Relaxed structures: Sb8Se3

One point defect at a time was put into Sb8Se3: Sb vacancy (site 1 of 4); Sb vacancy (site 3 of 4). The perfect cell has 44 atoms. Its lattice was held, and the atoms relaxed.

A neutral Sb vacancy (site 1 of 4) in Sb8Se3 (C2/m), 44-atom cell, relaxed in r2SCAN+D3(BJ):
43
Lattice="8.4045 0.0037 0.0026 4.1991 -7.2803 0.0026 -4.2075 2.4292 -20.9424" pbc="T T T"
Se 8.391 -4.845 -20.878
Se 4.198 -4.703 -20.881
Se 2.219 -1.281 -20.883
Se 6.172 -1.284 -20.881
Sb 4.196 -2.423 -19.234
Sb -0.008 -2.503 -19.005
Sb -2.172 1.254 -19.001
Sb 2.163 1.258 -19.005
Se 1.985 -3.702 -17.588
Se 6.404 -3.698 -17.586
Se -0.009 0.005 -17.598
Se 4.199 0.132 -17.588
Sb 4.195 -4.887 -15.127
Sb 2.067 -1.193 -15.131
Sb 6.33 -1.189 -15.127
Sb -0.004 -2.515 -13.654
Sb -2.186 1.262 -13.654
Sb 2.176 1.261 -13.654
Sb 4.198 -2.424 -13.645
Sb -0.005 0.003 -11.785
Sb 2.116 -3.626 -11.253
Sb 6.279 -3.625 -11.251
Sb 4.198 -0.019 -11.253
Sb 4.197 -4.963 -9.813
Sb 1.998 -1.154 -9.814
Sb 6.397 -1.153 -9.813
Sb 8.4 -4.85 -9.719
Sb 4.199 -2.424 -7.472
Sb 6.302 -6.063 -7.322
Sb 10.498 -6.061 -7.32
Sb 8.402 -2.427 -7.322
Sb 2.134 -3.618 -5.806
Sb 6.263 -3.616 -5.805
Sb -0.002 0.001 -5.767
Sb 4.201 -0.039 -5.806
Se 4.203 -4.775 -3.203
Se 8.399 -4.849 -3.208
Se 2.167 -1.251 -3.205
Se 6.237 -1.252 -3.203
Sb 4.201 -2.426 -1.873
Sb 6.343 -6.038 -1.684
Sb 10.46 -6.039 -1.674
Sb 8.4 -2.474 -1.684

A neutral Sb vacancy (site 1 of 4) in Sb8Se3 (C2/m), 44-atom cell, relaxed in rVV10:
43
Lattice="8.5962 0.0033 0.0029 4.2952 -7.4461 0.0029 -4.3043 2.4851 -21.2331" pbc="T T T"
Se 8.587 -4.958 -21.19
Se 4.29 -4.861 -21.19
Se 2.224 -1.284 -21.191
Se 6.355 -1.284 -21.19
Sb 4.29 -2.477 -19.458
Sb -0.008 -2.533 -19.298
Sb -2.204 1.272 -19.298
Sb 2.19 1.274 -19.298
Se -0.006 0.004 -17.856
Se 2.072 -3.76 -17.842
Se 6.506 -3.756 -17.841
Se 4.292 0.086 -17.842
Sb 4.291 -4.995 -15.424
Sb 2.115 -1.221 -15.426
Sb 6.471 -1.218 -15.424
Sb -0.005 -2.603 -13.933
Sb 4.293 -2.479 -13.913
Sb -2.264 1.307 -13.934
Sb 2.252 1.306 -13.933
Sb -0.003 0.002 -11.892
Sb 2.155 -3.716 -11.413
Sb 6.433 -3.714 -11.41
Sb 4.295 -0.008 -11.413
Sb 4.293 -5.068 -9.941
Sb 2.053 -1.185 -9.942
Sb 6.535 -1.184 -9.941
Sb 8.592 -4.96 -9.837
Sb 4.295 -2.48 -7.424
Sb 6.44 -6.205 -7.32
Sb 10.744 -6.203 -7.318
Sb 8.594 -2.475 -7.32
Sb 2.168 -3.709 -5.765
Sb 6.421 -3.707 -5.765
Sb 4.296 -0.024 -5.765
Sb -0.002 0.001 -5.727
Se 8.593 -4.961 -3.29
Se 4.296 -4.915 -3.287
Se 2.189 -1.264 -3.288
Se 6.404 -1.263 -3.287
Sb 4.297 -2.481 -1.881
Sb 6.473 -6.186 -1.743
Sb 10.712 -6.185 -1.74
Sb 8.594 -2.513 -1.743

A neutral Sb vacancy (site 3 of 4) in Sb8Se3 (C2/m), 44-atom cell, relaxed in r2SCAN+D3(BJ):
43
Lattice="8.4045 0.0037 0.0026 4.1991 -7.2803 0.0026 -4.2075 2.4292 -20.9424" pbc="T T T"
Se 1.935 -1.242 -20.934
Se -2.051 -1.116 -20.89
Sb -2.067 1.144 -19.163
Sb -0.001 -2.297 -19.058
Sb 4.262 -2.369 -18.902
Se 4.236 -0.062 -17.653
Se -0.026 -0.042 -17.682
Se 2.127 -3.56 -17.599
Se 6.24 -3.536 -17.613
Sb 6.29 -1.202 -15.51
Sb 4.195 -4.833 -15.293
Sb 8.396 -4.835 -15.276
Sb 2.094 -1.193 -15.308
Sb -0.049 -2.384 -13.799
Sb 4.23 -2.385 -13.796
Sb -2.108 1.18 -13.798
Sb 2.092 1.232 -13.736
Sb 2.086 -3.643 -11.326
Sb 6.295 -3.635 -11.277
Sb -0.016 0.001 -11.263
Sb 4.198 0.008 -11.272
Sb 4.182 -4.836 -9.724
Sb 8.401 -4.84 -9.711
Sb 2.093 -1.224 -9.733
Sb 6.287 -1.212 -9.693
Sb 6.284 -6.08 -7.22
Sb 10.494 -6.064 -7.21
Sb 4.176 -2.442 -7.211
Sb 8.406 -2.434 -7.204
Sb 6.29 -3.649 -5.678
Sb 4.192 0.002 -5.666
Sb 2.082 -3.657 -5.611
Sb -0.01 -0.003 -5.636
Se 4.116 -4.936 -3.251
Se 8.498 -4.874 -3.285
Se 6.335 -1.156 -3.252
Se 1.994 -1.236 -3.24
Sb 10.491 -6.044 -1.914
Sb 8.449 -2.288 -1.759
Sb 6.231 -6.133 -1.587
Sb 4.222 -2.415 -1.539
Se 0.096 -0.058 -0.033
Se 4.104 -0.119 -0.003

A neutral Sb vacancy (site 3 of 4) in Sb8Se3 (C2/m), 44-atom cell, relaxed in rVV10:
43
Lattice="8.5962 0.0033 0.0029 4.2952 -7.4461 0.0029 -4.3043 2.4851 -21.2331" pbc="T T T"
Se -2.127 -1.178 -21.206
Sb -2.144 1.19 -19.393
Sb -0.025 -2.388 -19.322
Sb 4.35 -2.431 -19.235
Se 6.406 -3.637 -17.894
Se 4.331 -0.05 -17.904
Se -0.04 -0.039 -17.92
Se 2.156 -3.682 -17.844
Sb 6.438 -1.228 -15.765
Sb 4.294 -4.946 -15.552
Sb 2.141 -1.225 -15.558
Sb 8.587 -4.949 -15.545
Sb -0.048 -2.448 -14.03
Sb 4.327 -2.445 -14.025
Sb -2.156 1.208 -14.037
Sb 2.142 1.256 -13.971
Sb 2.134 -3.723 -11.48
Sb 6.435 -3.718 -11.426
Sb -0.018 0.001 -11.42
Sb 4.291 0.005 -11.424
Sb 4.275 -4.951 -9.854
Sb 2.137 -1.25 -9.862
Sb 8.591 -4.953 -9.846
Sb 6.432 -1.24 -9.82
Sb 6.431 -6.209 -7.266
Sb 10.731 -6.199 -7.254
Sb 8.592 -2.489 -7.25
Sb 4.27 -2.492 -7.246
Sb 6.433 -3.727 -5.686
Sb -0.009 -0.001 -5.672
Sb 4.286 0.006 -5.68
Sb 2.129 -3.733 -5.618
Se 4.204 -4.976 -3.308
Se 8.673 -4.955 -3.307
Se 2.099 -1.31 -3.303
Se 6.461 -1.202 -3.32
Sb 10.738 -6.178 -1.882
Sb 8.638 -2.398 -1.785
Sb 4.298 -2.469 -1.677
Sb 6.415 -6.226 -1.562
Se 6.356 -3.789 -0.011
Se 0.082 -0.027 -0.018
Se 4.197 -0.043 -0.011
